Relaxed structures: Ta4MoS10

Sheets with different numbers of layers were taken from layered Ta4MoS10, stacked as in the bulk. Each sheet stands free in vacuum, and its atoms and in-plane lattice relaxed.

Ta4MoS10 (Cm), relaxed in PBE+D3(BJ):
{"group": "Cm", "cell": {"a": 27.33, "b": 3.27, "c": 6.236, "beta": 98.11}, "sites": [["Mo", "2a", 0.0329, 0, 0.5666], ["S", "2a", 0.0199, 0.5, 0.2754], ["S", "2a", 0.0805, 0, 0.9253], ["S", "2a", 0.1156, 0, 0.4677], ["S", "2a", 0.1811, 0.5, 0.1236], ["S", "2a", 0.2158, 0.5, 0.6703], ["S", "2a", 0.2825, 0, 0.3306], ["S", "2a", 0.3179, 0, 0.8687], ["S", "2a", 0.3836, 0.5, 0.5252], ["S", "2a", 0.4183, 0.5, 0.0764], ["S", "2a", 0.4843, 0, 0.7338], ["Ta", "2a", 0.1303, 0.5, 0.7617], ["Ta", "2a", 0.2335, 0, 0.9672], ["Ta", "2a", 0.3328, 0.5, 0.1652], ["Ta", "2a", 0.4377, 0, 0.3754]]}

A sheet of Ta4MoS10 (Cm), 1 layer, relaxed in PBE+D3(BJ):
15
Lattice="14.3363 -0.0003 0 -0.3753 3.2589 0 0 0 16.1655" pbc="T T F"
S 1.861 0.214 6.549
S 7.591 0.874 6.533
S 13.143 1.513 6.509
S 4.524 2.172 6.505
S 10.245 2.831 6.52
Ta 3.786 0.436 8.088
Ta 9.519 1.096 8.087
Ta 0.626 1.723 8.088
Ta 6.414 2.39 8.087
Mo 12.086 3.043 8.088
S 1.861 0.214 9.626
S 7.591 0.874 9.642
S 13.143 1.513 9.666
S 4.524 2.172 9.67
S 10.245 2.831 9.655

A sheet of Ta4MoS10 (Cm), 2 layers, relaxed in PBE+D3(BJ):
30
Lattice="14.3136 -0.0002 0 -0.3746 3.2536 0 0 0 22.1078" pbc="T T F"
S 1.854 0.213 6.536
S 7.58 0.873 6.52
S 13.119 1.511 6.506
S 4.516 2.168 6.488
S 10.23 2.826 6.513
Ta 3.778 0.435 8.077
Ta 9.502 1.094 8.086
Ta 0.625 1.72 8.085
Ta 6.402 2.385 8.078
Mo 12.065 3.038 8.092
S 1.862 0.214 9.615
S 7.574 0.872 9.629
S 13.127 1.512 9.662
S 4.516 2.168 9.654
S 10.223 2.826 9.651
S 5.695 0.656 12.49
S 11.241 1.294 12.461
S 2.635 1.952 12.458
S 8.343 2.609 12.47
S 13.916 3.251 12.497
Ta 1.901 0.219 14.036
Ta 7.62 0.877 14.038
Ta 13.062 1.504 14.033
Ta 4.518 2.169 14.04
Mo 10.183 2.821 14.03
S 5.698 0.656 15.597
S 11.24 1.294 15.611
S 2.633 1.952 15.625
S 8.35 2.61 15.607
S 13.915 3.251 15.576
